Relaxed structures: GeN2

In GeN2, one Ge atom in 8 was replaced by Br or Cd. All runs used one cell of 24 atoms, in which the atoms and the lattice relaxed.

GeN2 (Pa-3), relaxed in rMS-RPBEl (VASP):
{"group": "Pa-3", "cell": {"a": 4.705}, "sites": [["Ge", "4a", 0, 0, 0], ["N", "8c", 0.0901, 0.5901, 0.9099]]}

Br substituting for Ge in GeN2 (Pa-3), 1 in 8, spin-polarized, relaxed in r2SCAN (VASP):
{"group": "R-3", "cell": {"a": 6.773, "c": 16.363}, "sites": [["Br", "3a", 0, 0, 0], ["Ge", "3b", 0, 0, 0.5], ["Ge", "9d", 0, 0.5, 0.5], ["Ge", "9e", 0, 0.5, 0], ["N", "6c", 0, 0, 0.2036], ["N", "6c", 0, 0, 0.2936], ["N", "18f", 0.0339, 0.6163, 0.7392], ["N", "18f", 0.0522, 0.7802, 0.5687]]}

Br substituting for Ge in GeN2 (Pa-3), 1 in 8, spin-polarized, relaxed in PBEsol (VASP):
{"group": "R-3", "cell": {"a": 6.768, "c": 16.419}, "sites": [["Br", "3a", 0, 0, 0], ["Ge", "3b", 0, 0, 0.5], ["Ge", "9d", 0, 0.5, 0.5], ["Ge", "9e", 0, 0.5, 0], ["N", "6c", 0, 0, 0.2045], ["N", "6c", 0, 0, 0.2931], ["N", "18f", 0.0346, 0.615, 0.7397], ["N", "18f", 0.053, 0.7804, 0.5688]]}

Br substituting for Ge in GeN2 (Pa-3), 1 in 8, spin-polarized, relaxed in rMS-RPBEl (VASP):
{"group": "R-3", "cell": {"a": 6.811, "c": 16.439}, "sites": [["Br", "3a", 0, 0, 0], ["Ge", "3b", 0, 0, 0.5], ["Ge", "9d", 0, 0.5, 0.5], ["Ge", "9e", 0, 0.5, 0], ["N", "6c", 0, 0, 0.2035], ["N", "6c", 0, 0, 0.2936], ["N", "18f", 0.0344, 0.6168, 0.7388], ["N", "18f", 0.0523, 0.7806, 0.5686]]}

Cd substituting for Ge in GeN2 (Pa-3), 1 in 8, relaxed in r2SCAN (VASP):
{"group": "R-3", "cell": {"a": 6.738, "c": 16.466}, "sites": [["Cd", "3a", 0, 0, 0], ["Ge", "3b", 0, 0, 0.5], ["Ge", "9d", 0, 0.5, 0.5], ["Ge", "9e", 0, 0.5, 0], ["N", "6c", 0, 0, 0.2046], ["N", "6c", 0, 0, 0.2935], ["N", "18f", 0.0392, 0.618, 0.7399], ["N", "18f", 0.0542, 0.7835, 0.568]]}

Cd substituting for Ge in GeN2 (Pa-3), 1 in 8, relaxed in PBEsol (VASP):
{"group": "R-3", "cell": {"a": 6.738, "c": 16.463}, "sites": [["Cd", "3a", 0, 0, 0], ["Ge", "3b", 0, 0, 0.5], ["Ge", "9d", 0, 0.5, 0.5], ["Ge", "9e", 0, 0.5, 0], ["N", "6c", 0, 0, 0.2051], ["N", "6c", 0, 0, 0.2931], ["N", "18f", 0.0394, 0.6168, 0.7399], ["N", "18f", 0.055, 0.784, 0.568]]}

Cd substituting for Ge in GeN2 (Pa-3), 1 in 8, relaxed in rMS-RPBEl (VASP):
{"group": "R-3", "cell": {"a": 6.775, "c": 16.554}, "sites": [["Cd", "3a", 0, 0, 0], ["Ge", "3b", 0, 0, 0.5], ["Ge", "9d", 0, 0.5, 0.5], ["Ge", "9e", 0, 0.5, 0], ["N", "6c", 0, 0, 0.2044], ["N", "6c", 0, 0, 0.2935], ["N", "18f", 0.0392, 0.6185, 0.7399], ["N", "18f", 0.0544, 0.7841, 0.5679]]}
